Hf3PtS6Se2 (P3m1)

This crystal was built from Sn3PtS6Se2 (P3m1; itself made from SnS2 by substitution) by replacing Sn by Zr, then replacing Zr by Hf.

We optimised the atoms and lattice with plane-wave r2SCAN+rVV10 in VASP, keeping the symmetry. We then ran the hybrid HSE06 (VASP) and the hybrid SCAN0 (VASP) on the result. For comparison we relaxed it with rev-vdW-DF2 (VASP).

Computing times, on virtual CPUs of a shared Intel Xeon server
Method | k-points | One run
r2SCAN+rVV10 (VASP) | 10×10×2 | 4.6 min on 8 CPUs
rev-vdW-DF2 (VASP) | 10×10×2 | 6.5 min on 8 CPUs
HLE17 (VASP) | 10×10×2 | 28 min on 2 CPUs
HSE06 (VASP) | 10×10×2 | 23 min on 16 CPUs
SCAN0 (VASP) | 6×6×1 | 6.1 min on 16 CPUs
One run is the wall time to compute the 12-atom cell from scratch, at fixed geometry with those k-points, plus any analysis of its bands, orbitals and charges, which differs between methods. HSE06 (VASP) takes its exact exchange from every second k-point along each axis.

Spin-orbit coupling is left out of the properties listed below, though the crystal holds Pt. The formation energy's elemental references include the S8 molecule. SCAN0 is a global hybrid on the meta-GGA SCAN. SCAN0 typically makes a semiconductor's gap 0.7 eV too wide.

The crystal is trigonal, P3m1 (No. 156), with a = 3.638 Å, c = 23.596 Å. Its sites are S 1b (1/3, 2/3, 0.0047), 1b (1/3, 2/3, 0.2452), 1a (0, 0, 0.8782), 1c (2/3, 1/3, 0.6272), 1b (1/3, 2/3, 0.5061), 1b (1/3, 2/3, 0.7570); Se 1a (0, 0, 0.3736), 1c (2/3, 1/3, 0.1123); Hf 1c (2/3, 1/3, 0.3050), 1c (2/3, 1/3, 0.8178), 1a (0, 0, 0.5669); Pt 1a (0, 0, 0.0559). Pt has 3 S at 2.42 and 3 Se at 2.49 Å.

Property | Method and value
Band gap (eV) | r2SCAN+rVV10 gives 0.75, HSE06 gives 1.23, SCAN0 gives 2.07
Formation energy (eV/atom) | r2SCAN+rVV10 gives −1.483, rev-vdW-DF2 gives −1.342
Volume per atom (Å³) | r2SCAN+rVV10 gives 22.53, rev-vdW-DF2 gives 22.36
Harmonic-mean electron mass (m_e) | r2SCAN+rVV10 gives 0.557
Harmonic-mean hole mass (m_e) | r2SCAN+rVV10 gives 2.00

In r2SCAN+rVV10 the gap is indirect; the valence edge is mainly S p and Se p; the conduction edge is mainly Hf d.